Relaxed structures: KO3Cl

In KO3Cl, every Cl atom was replaced by F, Br or I. Each began in the structure of KO3Cl, and the atoms and the lattice relaxed within its symmetry.

KO3Cl (P21/m), relaxed in vdW-DF2 (SIESTA):
{"group": "P2_1/m", "cell": {"a": 4.721, "b": 5.624, "c": 7.013, "beta": 109.13}, "sites": [["Cl", "2e", 0.0391, 0.75, 0.1717], ["K", "2e", 0.354, 0.75, 0.7053], ["O", "2e", 0.313, 0.25, 0.8828], ["O", "4f", 0.159, 0.524, 0.3077]]}

KO3Br (P21/m), relaxed in PBEsol (VASP):
{"group": "P2_1/m", "cell": {"a": 4.45, "b": 6.025, "c": 7.201, "beta": 107.77}, "sites": [["Br", "2e", 0.1067, 0.25, 0.1536], ["K", "2e", 0.3337, 0.25, 0.6792], ["O", "2e", 0.4281, 0.25, 0.0798], ["O", "4f", 0.1521, 0.0294, 0.302]]}

KO3Br (P21/m), relaxed in r2SCAN (VASP):
{"group": "P2_1/m", "cell": {"a": 4.537, "b": 5.935, "c": 7.106, "beta": 107.7}, "sites": [["Br", "2e", 0.0486, 0.75, 0.154], ["K", "2e", 0.3445, 0.75, 0.6841], ["O", "2e", 0.3357, 0.25, 0.9099], ["O", "4f", 0.1551, 0.527, 0.3023]]}

KO3Br (P21/m), relaxed in vdW-DF2 (SIESTA):
{"group": "P2_1/m", "cell": {"a": 4.566, "b": 6.074, "c": 7.237, "beta": 107.77}, "sites": [["Br", "2e", 0.121, 0.25, 0.1534], ["K", "2e", 0.3313, 0.25, 0.6778], ["O", "2e", 0.4536, 0.25, 0.082], ["O", "4f", 0.1577, 0.0191, 0.3058]]}

KO3I (P21/m), relaxed in PBEsol (VASP):
{"group": "P2_1/m", "cell": {"a": 4.317, "b": 6.371, "c": 7.183, "beta": 106.94}, "sites": [["I", "2e", 0.0409, 0.75, 0.1214], ["K", "2e", 0.3329, 0.75, 0.6565], ["O", "2e", 0.4011, 0.25, 0.9319], ["O", "4f", 0.1443, 0.5279, 0.2877]]}

KO3I (P21/m), relaxed in r2SCAN (VASP):
{"group": "P2_1/m", "cell": {"a": 4.41, "b": 6.319, "c": 7.225, "beta": 106.62}, "sites": [["I", "2e", 0.0519, 0.75, 0.1323], ["K", "2e", 0.3357, 0.75, 0.6634], ["O", "2e", 0.3755, 0.25, 0.9222], ["O", "4f", 0.152, 0.5279, 0.2958]]}

KO3I (P21/m), relaxed in vdW-DF2 (SIESTA):
{"group": "P2_1/m", "cell": {"a": 4.514, "b": 6.474, "c": 7.401, "beta": 106.92}, "sites": [["I", "2e", 0.1036, 0.25, 0.1369], ["K", "2e", 0.3227, 0.25, 0.6601], ["O", "2e", 0.4791, 0.25, 0.0644], ["O", "4f", 0.1596, 0.0163, 0.3038]]}

KO3Br (P21/m), held on the lattice of KO3Cl, relaxed in PBEsol (VASP):
{"group": "P2_1/m", "cell": {"a": 4.625, "b": 5.598, "c": 7.047, "beta": 109.01}, "sites": [["Br", "2e", 0.0405, 0.75, 0.1532], ["K", "2e", 0.3432, 0.75, 0.6863], ["O", "2e", 0.3398, 0.25, 0.9034], ["O", "4f", 0.158, 0.5129, 0.3032]]}

KO3Br (P21/m), held on the lattice of KO3Cl, relaxed in r2SCAN (VASP):
{"group": "P2_1/m", "cell": {"a": 4.636, "b": 5.56, "c": 6.875, "beta": 107.85}, "sites": [["Br", "2e", 0.0468, 0.75, 0.1553], ["K", "2e", 0.3426, 0.75, 0.6914], ["O", "2e", 0.3282, 0.25, 0.8945], ["O", "4f", 0.1633, 0.5125, 0.3059]]}

KO3Br (P21/m), held on the lattice of KO3Cl, relaxed in vdW-DF2 (SIESTA):
{"group": "P2_1/m", "cell": {"a": 4.72, "b": 5.626, "c": 7.013, "beta": 109.13}, "sites": [["Br", "2e", 0.0278, 0.75, 0.1573], ["K", "2e", 0.3489, 0.75, 0.6888], ["O", "2e", 0.361, 0.25, 0.8929], ["O", "4f", 0.1571, 0.5017, 0.3109]]}
